Relaxed structures: TaTi2SnSe8

Shear strain was applied to TaTi2SnSe8 between [100] and [010]. The strain is the decrease of the right angle between them, in hundredths of a radian. Indices refer to the conventional cell of the ordered crystal (P2/m). On the hexagonal axes of the simpler crystal in which Sn and Ta aren't told apart, [010] is of the type <11-20> and [100] is of the type <10-10>. Only the atoms relaxed in the strained cells.

TaTi2SnSe8 (P2/m), +1.12% shear strain between [100] and [010], relaxed in PBE+D3(BJ) (VASP):
{"group": "P-1", "cell": {"a": 3.558, "b": 6.418, "c": 11.803, "alpha": 89.58, "beta": 90.0, "gamma": 89.36}, "sites": [["Se", "2i", 0.0012, 0.3319, 0.3735], ["Se", "2i", 0.0013, 0.3121, 0.8618], ["Se", "2i", 0.4971, 0.1549, 0.136], ["Se", "2i", 0.4985, 0.1677, 0.6268], ["Sn", "1e", 0.5, 0.5, 0], ["Ta", "1a", 0, 0, 0], ["Ti", "1b", 0, 0, 0.5], ["Ti", "1h", 0.5, 0.5, 0.5]]}

TaTi2SnSe8 (P2/m), +2.25% shear strain between [100] and [010], relaxed in PBE+D3(BJ) (VASP):
{"group": "P-1", "cell": {"a": 3.558, "b": 6.418, "c": 11.803, "alpha": 89.58, "beta": 89.99, "gamma": 88.71}, "sites": [["Se", "2i", 0.0025, 0.3318, 0.3735], ["Se", "2i", 0.0025, 0.3121, 0.8618], ["Se", "2i", 0.4942, 0.1549, 0.136], ["Se", "2i", 0.4971, 0.1677, 0.6268], ["Sn", "1e", 0.5, 0.5, 0], ["Ta", "1a", 0, 0, 0], ["Ti", "1b", 0, 0, 0.5], ["Ti", "1h", 0.5, 0.5, 0.5]]}

TaTi2SnSe8 (P2/m), +3.38% shear strain between [100] and [010], relaxed in PBE+D3(BJ) (VASP):
{"group": "P-1", "cell": {"a": 3.559, "b": 6.419, "c": 11.803, "alpha": 89.58, "beta": 89.99, "gamma": 88.06}, "sites": [["Se", "2i", 0.0038, 0.3318, 0.3735], ["Se", "2i", 0.0038, 0.3121, 0.8618], ["Se", "2i", 0.4913, 0.1549, 0.136], ["Se", "2i", 0.4956, 0.1677, 0.6268], ["Sn", "1e", 0.5, 0.5, 0], ["Ta", "1a", 0, 0, 0], ["Ti", "1b", 0, 0, 0.5], ["Ti", "1h", 0.5, 0.5, 0.5]]}
